Relaxed structures: MgZnO2

One point defect at a time was put into MgZnO2: Zn vacancy; O interstitial. The perfect cell has 28 atoms. Its lattice was held, and the atoms relaxed.

A neutral Zn vacancy in MgZnO2 (R3m), 28-atom cell, spin-polarized, relaxed in PBE (VASP):
{"group": "R3", "cell": {"a": 8.653, "c": 15.907}, "sites": [["Mg", "3a", 0, 0, 0.4275], ["Mg", "9b", 0.0485, 0.808, 0.0934], ["Mg", "9b", 0.1416, 0.4289, 0.4257], ["O", "3a", 0, 0, 0.0725], ["O", "3a", 0, 0, 0.5541], ["O", "9b", 0.0455, 0.8061, 0.2204], ["O", "9b", 0.0458, 0.8088, 0.7215], ["O", "9b", 0.1198, 0.4004, 0.5482], ["O", "9b", 0.1448, 0.4304, 0.054], ["Zn", "9b", 0.0501, 0.809, 0.5965], ["Zn", "9b", 0.1423, 0.4288, 0.9292]]}

A neutral O interstitial in MgZnO2 (R3m), 28-atom cell, relaxed in PBE (VASP):
29
Lattice="4.9057 -0.9441 -5.3022 -3.2705 -3.7764 -5.3022 -1.6352 4.7205 -5.3022" pbc="T T T"
O -0.026 -0.108 -14.058
O -0.021 1.2 -11.778
O -1.698 -1.028 -11.254
O 1.674 -1.023 -11.24
Mg -0.009 -1.869 -10.7
Mg -1.676 0.856 -10.605
Mg 1.645 0.87 -10.61
O -0.017 2.079 -10.536
O -0.028 -1.878 -8.71
O -1.686 0.868 -8.609
O 1.664 0.877 -8.612
Zn 1.627 -2.868 -8.325
Zn -0.002 -0.001 -7.964
Zn 3.283 -0.05 -7.958
Zn -1.628 2.764 -7.979
Zn 1.616 2.789 -7.956
Zn -1.631 -2.802 -7.923
Zn -3.318 -0.039 -7.933
O -0.007 0.007 -5.969
O 3.292 0.012 -5.966
O -1.682 2.782 -5.985
O -1.624 -2.874 -5.943
Mg -1.591 -0.989 -5.373
Mg -0.063 1.875 -5.334
Mg 1.642 -0.712 -5.224
O -1.598 -0.972 -3.392
O 1.629 -0.91 -3.256
O -0.008 1.851 -3.348
Mg -0.012 -0.058 -0.117
